Crystal record: Ni2AuCuIn2 (P-6m2)

The starting structure is that of Ni2In (P6_3/mmc), with 1/4 of the Ni replaced by Au and 1/4 of the Ni replaced by Cu in one ordered arrangement.

Method
The geometry is from r2SCAN (our DFT code, 500 eV cutoff) under symmetry constraints. Values from the hybrid HSE06 (our DFT code), PBEsol (our DFT code) and the machine-learned potential PET-OMat-S follow a separate relaxation.

Computing times, on virtual CPUs of a shared AMD EPYC server
Method | k-points | One run
r2SCAN (our DFT code) | 10×10×7 | 51 s on 1 CPU
r2SCAN (VASP) | 10×10×7 | not given
PBEsol (our DFT code) | 10×10×7 | 39 s on 1 CPU
TM (VASP) | 10×10×7 | not given
r2SCAN+rVV10 (our DFT code) | 10×10×7 | 36 s on 1 CPU
HSE06 (our DFT code) | 8×8×6 | 42 s on 6 CPUs
PET-OMat-S | n/a | under 1 s on 1 CPU
One run is the wall time to compute the 6-atom cell from scratch, at fixed geometry with those k-points, plus any analysis of its bands, orbitals and charges, which differs between methods.

A machine-learned potential finds that this structure, once disturbed, distorts and gains at least 97 meV per atom. The properties listed below are for a state with no moment on Ni. HSE06 tends to make a metal's bands too wide and its moments too large, so a GGA is often nearer to measurement. The density of states is a broadened average over interpolated bands, and can be 20% or more from the value at the Fermi level itself.

Structure
The crystal is hexagonal (P-6m2). Its primitive cell in POSCAR format:
Ni2AuCuIn2
1.0
4.4446 0 0
-2.2223 3.8491 0
0 0 5.462
Ni Cu In Au
2 1 2 1
Direct
0 0 0.2651
0 0 0.7349
0.6667 0.3333 0.5
0.6667 0.3333 0
0.3333 0.6667 0.5
0.3333 0.6667 0

Properties
Formation energy (eV/atom): r2SCAN gives 0.062, HSE06 gives 0.024, PBEsol gives 0.049, PET-OMat-S gives 0.053
Volume per atom (Å³): r2SCAN gives 15.57, HSE06 gives 15.70, PBEsol gives 15.32, PET-OMat-S gives 16.05
Density of states at E_F (states/eV per atom): r2SCAN gives 0.49, HSE06 gives 0.37, PBEsol gives 0.50
Highest phonon at Γ (cm⁻¹): HSE06 gives 215, PBEsol gives 221, PET-OMat-S gives 209

It has no band gap in r2SCAN. It has none in HSE06 either.

Stability
At 0 K, PBEsol finds it unstable, with imaginary vibration at the zone centre (down to 55i cm⁻¹). In r2SCAN it is unstable against its elements.